Relaxed structures: ScAlWO6

In ScAlWO6, a fraction x of the Al atoms was replaced by Ga. Every composition used one cell of 18 atoms with 2 of these sites, and the atoms and the lattice relaxed.

ScAlWO6 (P-31c), relaxed in N12 (VASP):
{"group": "P-31c", "cell": {"a": 5.013, "c": 8.455}, "sites": [["Al", "2b", 0, 0, 0], ["O", "12i", 0.0271, 0.3376, 0.6254], ["Sc", "2c", "1/3", "2/3", 0.25], ["W", "2d", "1/3", "2/3", 0.75]]}

Sc2AlGaW2O12 (P-3), relaxed in PBEsol (our DFT code):
{"group": "P-3", "cell": {"a": 5.066, "c": 8.552}, "sites": [["Al", "1b", 0, 0, 0.5], ["Ga", "1a", 0, 0, 0], ["O", "6g", 0.0203, 0.6739, 0.8718], ["O", "6g", 0.0321, 0.3389, 0.6243], ["Sc", "2d", "1/3", "2/3", 0.2648], ["W", "2d", "1/3", "2/3", 0.7522]]}

Sc2AlGaW2O12 (P-3), relaxed in N12 (VASP):
{"group": "P-3", "cell": {"a": 5.043, "c": 8.522}, "sites": [["Al", "1b", 0, 0, 0.5], ["Ga", "1a", 0, 0, 0], ["O", "6g", 0.0206, 0.6749, 0.871], ["O", "6g", 0.0321, 0.3372, 0.6243], ["Sc", "2d", "1/3", "2/3", 0.2656], ["W", "2d", "1/3", "2/3", 0.7519]]}
